ZrCuPdAu (Pmmm)

ZrCuPdAu was built from ZrRhPdAu (Pmmm) by replacing Rh by Cu.

How was it computed?
Structure relaxed by r2SCAN in our DFT code. Relaxed separately: PBEsol (our DFT code), the machine-learned potential MACE-MPA-0 and LDA (VASP).

Computing times, on virtual CPUs of a shared AMD EPYC server
Method | k-points | One run
r2SCAN (our DFT code) | 9×9×8 | 40 s on 1 CPU
PBEsol (our DFT code) | 9×9×8 | 28 s on 1 CPU
LDA (VASP) | 9×9×8 | not given
MGGAC (VASP) | 9×9×8 | not given
r2SCAN+SOC (our DFT code) | 9×9×8 | 2.5 min on 2 CPUs
MACE-MPA-0 | n/a | under 1 s on 1 CPU
One run is the wall time to compute the 4-atom cell from scratch, at fixed geometry with those k-points, plus any analysis of its bands, orbitals and charges, which differs between methods.

A machine-learned potential finds that this structure, once disturbed, distorts and gains at least 256 meV per atom. The Fermi velocity is from interpolated bands, which at times puts it 10 to 20% too low. The density of states is a broadened average over interpolated bands, and can be 20% or more from the value at the Fermi level itself.

Where are the atoms?
The crystal is orthorhombic, Pmmm (No. 47), with a = 3.812 Å, b = 3.947 Å, c = 4.405 Å. Its sites are Zr 1a (0, 0, 0); Cu 1g (0, 1/2, 1/2); Pd 1f (1/2, 1/2, 0); Au 1d (1/2, 0, 1/2).

What does the calculation predict?
Property | Method and value
Formation energy (eV/atom) | r2SCAN gives −0.279, PBEsol gives −0.284, MACE-MPA-0 gives −0.292, LDA gives −0.287
Volume per atom (Å³) | r2SCAN gives 16.57, PBEsol gives 16.15, MACE-MPA-0 gives 16.85, LDA gives 15.78
Density of states at E_F (states/eV per atom) | r2SCAN gives 1.02, PBEsol gives 1.12, LDA gives 1.09
Highest phonon at Γ (cm⁻¹) | PBEsol gives 180, MACE-MPA-0 gives 163
Mean Fermi velocity (10⁵ m/s) | r2SCAN gives 3.0, PBEsol gives 2.6, LDA gives 2.7

It has no band gap in r2SCAN. r2SCAN in the program VASP has no result, as its relaxation didn't settle in 14 steps. The hybrid HSE06 in our DFT code has no result, as it relaxes the crystal to another structure.

What is known of its stability?
At 0 K, PBEsol finds it unstable against strain.